Relaxed structures: BaSi2

The amount of N in BaSi2 was varied, by putting it in place of one Si atom in cells of 48, 24 and 12 atoms. In each cell the atoms and the lattice relaxed.

BaSi2 (P4332), relaxed in vdW-DF2 (VASP):
{"group": "P4_332", "cell": {"a": 6.927}, "sites": [["Ba", "4a", 0.125, 0.125, 0.125], ["Si", "8c", 0.0804, 0.5804, 0.9196]]}

N substituting for Si in BaSi2 (P4332), 3.12% N, relaxed in r2SCAN (our DFT code):
{"group": "R3", "cell": {"a": 18.917, "c": 11.654}, "sites": [["Ba", "3a", 0, 0, 0.8666], ["Ba", "9b", 0.0403, 0.7068, 0.7102], ["Ba", "9b", 0.0448, 0.2126, 0.7094], ["Ba", "9b", 0.127, 0.0014, 0.3715], ["Ba", "9b", 0.1683, 0.4598, 0.707], ["Ba", "9b", 0.1684, 0.3379, 0.21], ["N", "3a", 0, 0, 0.6074], ["Si", "3a", 0, 0, 0.1672], ["Si", "9b", 0.0276, 0.3053, 0.4719], ["Si", "9b", 0.0284, 0.8124, 0.4772], ["Si", "9b", 0.0298, 0.8888, 0.1385], ["Si", "9b", 0.0552, 0.8613, 0.9428], ["Si", "9b", 0.0567, 0.3618, 0.9442], ["Si", "9b", 0.1161, 0.0909, 0.6083], ["Si", "9b", 0.1372, 0.6913, 0.9463], ["Si", "9b", 0.1656, 0.8312, 0.9169], ["Si", "9b", 0.1676, 0.8321, 0.5], ["Si", "9b", 0.1887, 0.1351, 0.7988]]}

N substituting for Si in BaSi2 (P4332), 3.12% N, relaxed in PBEsol (our DFT code):
{"group": "R3", "cell": {"a": 18.691, "c": 11.516}, "sites": [["Ba", "3a", 0, 0, 0.8662], ["Ba", "9b", 0.0399, 0.7062, 0.7123], ["Ba", "9b", 0.0457, 0.2137, 0.7097], ["Ba", "9b", 0.1267, 0.0011, 0.3704], ["Ba", "9b", 0.1683, 0.3384, 0.2101], ["Ba", "9b", 0.1685, 0.4601, 0.7064], ["N", "3a", 0, 0, 0.6052], ["Si", "3a", 0, 0, 0.1674], ["Si", "9b", 0.0277, 0.8125, 0.4801], ["Si", "9b", 0.0278, 0.3044, 0.4724], ["Si", "9b", 0.0306, 0.889, 0.1388], ["Si", "9b", 0.0551, 0.8619, 0.9417], ["Si", "9b", 0.0571, 0.3629, 0.9435], ["Si", "9b", 0.1152, 0.0895, 0.6071], ["Si", "9b", 0.1362, 0.6903, 0.9475], ["Si", "9b", 0.1657, 0.831, 0.9159], ["Si", "9b", 0.167, 0.831, 0.5009], ["Si", "9b", 0.188, 0.1338, 0.7971]]}

N substituting for Si in BaSi2 (P4332), 3.12% N, relaxed in vdW-DF2 (VASP):
{"group": "R3", "cell": {"a": 19.464, "c": 12.003}, "sites": [["Ba", "3a", 0, 0, 0.8654], ["Ba", "9b", 0.0003, 0.6258, 0.3746], ["Ba", "9b", 0.044, 0.2117, 0.7096], ["Ba", "9b", 0.1274, 0.0014, 0.3724], ["Ba", "9b", 0.1683, 0.3369, 0.2101], ["Ba", "9b", 0.1684, 0.46, 0.7075], ["N", "3a", 0, 0, 0.6114], ["Si", "3a", 0, 0, 0.1709], ["Si", "9b", 0.0266, 0.3041, 0.4728], ["Si", "9b", 0.0282, 0.8104, 0.4746], ["Si", "9b", 0.0306, 0.889, 0.1396], ["Si", "9b", 0.0558, 0.8629, 0.943], ["Si", "9b", 0.0573, 0.3627, 0.9439], ["Si", "9b", 0.1159, 0.0893, 0.6079], ["Si", "9b", 0.1358, 0.6912, 0.9442], ["Si", "9b", 0.1654, 0.8314, 0.9147], ["Si", "9b", 0.1672, 0.335, 0.5012], ["Si", "9b", 0.1888, 0.1345, 0.8016]]}

N substituting for Si in BaSi2 (P4332), 3.12% N, relaxed in r2SCAN+D3(BJ)-ATM (our DFT code):
{"group": "R3", "cell": {"a": 18.825, "c": 11.599}, "sites": [["Ba", "3a", 0, 0, 0.8668], ["Ba", "9b", 0.0402, 0.7067, 0.7105], ["Ba", "9b", 0.0448, 0.2126, 0.7094], ["Ba", "9b", 0.1267, 0.0013, 0.3716], ["Ba", "9b", 0.1682, 0.4598, 0.7069], ["Ba", "9b", 0.1684, 0.3381, 0.21], ["N", "3a", 0, 0, 0.6066], ["Si", "3a", 0, 0, 0.1671], ["Si", "9b", 0.0277, 0.3052, 0.472], ["Si", "9b", 0.0283, 0.8123, 0.4777], ["Si", "9b", 0.0298, 0.8889, 0.1384], ["Si", "9b", 0.0552, 0.8613, 0.9426], ["Si", "9b", 0.0567, 0.3619, 0.9441], ["Si", "9b", 0.1165, 0.0912, 0.608], ["Si", "9b", 0.1372, 0.6912, 0.9465], ["Si", "9b", 0.1657, 0.8312, 0.9169], ["Si", "9b", 0.1675, 0.8319, 0.5001], ["Si", "9b", 0.1887, 0.135, 0.7985]]}

N substituting for Si in BaSi2 (P4332), 3.12% N, relaxed in HSE06 (VASP):
{"group": "R3", "cell": {"a": 18.817, "c": 11.601}, "sites": [["Ba", "3a", 0, 0, 0.8674], ["Ba", "9b", 0.0401, 0.7066, 0.7106], ["Ba", "9b", 0.045, 0.2129, 0.7095], ["Ba", "9b", 0.1273, 0.0013, 0.3706], ["Ba", "9b", 0.1684, 0.3382, 0.2102], ["Ba", "9b", 0.1684, 0.4599, 0.7068], ["N", "3a", 0, 0, 0.6079], ["Si", "3a", 0, 0, 0.1677], ["Si", "9b", 0.0275, 0.3048, 0.472], ["Si", "9b", 0.0281, 0.8124, 0.4782], ["Si", "9b", 0.0303, 0.889, 0.1385], ["Si", "9b", 0.0555, 0.8618, 0.9423], ["Si", "9b", 0.0568, 0.3622, 0.9437], ["Si", "9b", 0.1153, 0.0895, 0.6078], ["Si", "9b", 0.1366, 0.6907, 0.9464], ["Si", "9b", 0.1656, 0.831, 0.9162], ["Si", "9b", 0.1677, 0.8319, 0.5008], ["Si", "9b", 0.1881, 0.1343, 0.7987]]}

N substituting for Si in BaSi2 (P4332), 6.25% N, relaxed in r2SCAN (our DFT code):
{"group": "R3", "cell": {"a": 9.38, "c": 23.332}, "sites": [["Ba", "3a", 0, 0, 0.4393], ["Ba", "3a", 0, 0, 0.9344], ["Ba", "9b", 0.0049, 0.2459, 0.1881], ["Ba", "9b", 0.0773, 0.4106, 0.3526], ["N", "3a", 0, 0, 0.8035], ["Si", "3a", 0, 0, 0.0824], ["Si", "3a", 0, 0, 0.294], ["Si", "3a", 0, 0, 0.582], ["Si", "9b", 0.0405, 0.7599, 0.0718], ["Si", "9b", 0.045, 0.6029, 0.2323], ["Si", "9b", 0.1058, 0.7207, 0.9729], ["Si", "9b", 0.1534, 0.7187, 0.4704]]}

N substituting for Si in BaSi2 (P4332), 6.25% N, relaxed in PBEsol (our DFT code):
{"group": "R3", "cell": {"a": 9.271, "c": 23.031}, "sites": [["Ba", "3a", 0, 0, 0.4395], ["Ba", "3a", 0, 0, 0.9341], ["Ba", "9b", 0.0009, 0.2566, 0.686], ["Ba", "9b", 0.0048, 0.2455, 0.1885], ["N", "3a", 0, 0, 0.8022], ["Si", "3a", 0, 0, 0.0826], ["Si", "3a", 0, 0, 0.2938], ["Si", "3a", 0, 0, 0.5824], ["Si", "9b", 0.0418, 0.7601, 0.0727], ["Si", "9b", 0.0445, 0.6018, 0.2316], ["Si", "9b", 0.1055, 0.7218, 0.9729], ["Si", "9b", 0.1547, 0.7188, 0.4702]]}

N substituting for Si in BaSi2 (P4332), 6.25% N, relaxed in vdW-DF2 (VASP):
{"group": "R3", "cell": {"a": 9.664, "c": 24.067}, "sites": [["Ba", "3a", 0, 0, 0.4394], ["Ba", "3a", 0, 0, 0.9336], ["Ba", "9b", 0.0062, 0.2478, 0.1879], ["Ba", "9b", 0.0773, 0.4106, 0.3526], ["N", "3a", 0, 0, 0.8045], ["Si", "3a", 0, 0, 0.0835], ["Si", "3a", 0, 0, 0.2922], ["Si", "3a", 0, 0, 0.5834], ["Si", "9b", 0.0438, 0.7622, 0.0711], ["Si", "9b", 0.0443, 0.6015, 0.2338], ["Si", "9b", 0.1089, 0.7242, 0.9724], ["Si", "9b", 0.1558, 0.721, 0.4699]]}

N substituting for Si in BaSi2 (P4332), 6.25% N, relaxed in r2SCAN+D3(BJ)-ATM (our DFT code):
{"group": "R3", "cell": {"a": 9.335, "c": 23.213}, "sites": [["Ba", "3a", 0, 0, 0.4393], ["Ba", "3a", 0, 0, 0.9345], ["Ba", "9b", 0.0001, 0.2558, 0.686], ["Ba", "9b", 0.0047, 0.2458, 0.1881], ["N", "3a", 0, 0, 0.8031], ["Si", "3a", 0, 0, 0.0824], ["Si", "3a", 0, 0, 0.2941], ["Si", "3a", 0, 0, 0.5821], ["Si", "9b", 0.0409, 0.7602, 0.0719], ["Si", "9b", 0.0451, 0.603, 0.2322], ["Si", "9b", 0.1059, 0.7208, 0.9729], ["Si", "9b", 0.1529, 0.7189, 0.4704]]}

N substituting for Si in BaSi2 (P4332), 6.25% N, relaxed in HSE06 (VASP):
{"group": "R3", "cell": {"a": 9.337, "c": 23.23}, "sites": [["Ba", "3a", 0, 0, 0.4396], ["Ba", "3a", 0, 0, 0.9349], ["Ba", "9b", 0.0002, 0.2577, 0.6854], ["Ba", "9b", 0.0058, 0.2456, 0.1882], ["N", "3a", 0, 0, 0.8039], ["Si", "3a", 0, 0, 0.0826], ["Si", "3a", 0, 0, 0.2941], ["Si", "3a", 0, 0, 0.5821], ["Si", "9b", 0.0393, 0.7586, 0.0722], ["Si", "9b", 0.0441, 0.6013, 0.232], ["Si", "9b", 0.1047, 0.7201, 0.9728], ["Si", "9b", 0.1563, 0.7198, 0.4703]]}

N substituting for Si in BaSi2 (P4332), 12.5% N, relaxed in r2SCAN (our DFT code):
{"group": "R3", "cell": {"a": 9.232, "c": 11.615}, "sites": [["Ba", "3a", 0, 0, 0.127], ["Ba", "9b", 0.0045, 0.7562, 0.6246], ["N", "3a", 0, 0, 0.3968], ["Si", "3a", 0, 0, 0.8385], ["Si", "9b", 0.0434, 0.4276, 0.5309], ["Si", "9b", 0.1469, 0.4303, 0.0571]]}

N substituting for Si in BaSi2 (P4332), 12.5% N, relaxed in PBEsol (our DFT code):
{"group": "R3", "cell": {"a": 9.112, "c": 11.479}, "sites": [["Ba", "3a", 0, 0, 0.1265], ["Ba", "9b", 0.0056, 0.7578, 0.6242], ["N", "3a", 0, 0, 0.3997], ["Si", "3a", 0, 0, 0.838], ["Si", "9b", 0.0414, 0.4275, 0.5302], ["Si", "9b", 0.1483, 0.4309, 0.0575]]}

N substituting for Si in BaSi2 (P4332), 12.5% N, relaxed in vdW-DF2 (VASP):
{"group": "R3", "cell": {"a": 9.525, "c": 12.027}, "sites": [["Ba", "3a", 0, 0, 0.1261], ["Ba", "9b", 0.0045, 0.7547, 0.6253], ["N", "3a", 0, 0, 0.3953], ["Si", "3a", 0, 0, 0.837], ["Si", "9b", 0.0418, 0.4275, 0.5302], ["Si", "9b", 0.1512, 0.4315, 0.0583]]}

N substituting for Si in BaSi2 (P4332), 12.5% N, relaxed in r2SCAN+D3(BJ)-ATM (our DFT code):
{"group": "R3", "cell": {"a": 9.188, "c": 11.555}, "sites": [["Ba", "3a", 0, 0, 0.1269], ["Ba", "9b", 0.0045, 0.7566, 0.6244], ["N", "3a", 0, 0, 0.3974], ["Si", "3a", 0, 0, 0.8385], ["Si", "9b", 0.0435, 0.4279, 0.5308], ["Si", "9b", 0.1463, 0.4295, 0.0571]]}

N substituting for Si in BaSi2 (P4332), 12.5% N, relaxed in HSE06 (VASP):
{"group": "R3", "cell": {"a": 9.181, "c": 11.577}, "sites": [["Ba", "3a", 0, 0, 0.1255], ["Ba", "9b", 0.005, 0.7561, 0.625], ["N", "3a", 0, 0, 0.3965], ["Si", "3a", 0, 0, 0.838], ["Si", "9b", 0.0426, 0.4271, 0.5308], ["Si", "9b", 0.1487, 0.4314, 0.0576]]}
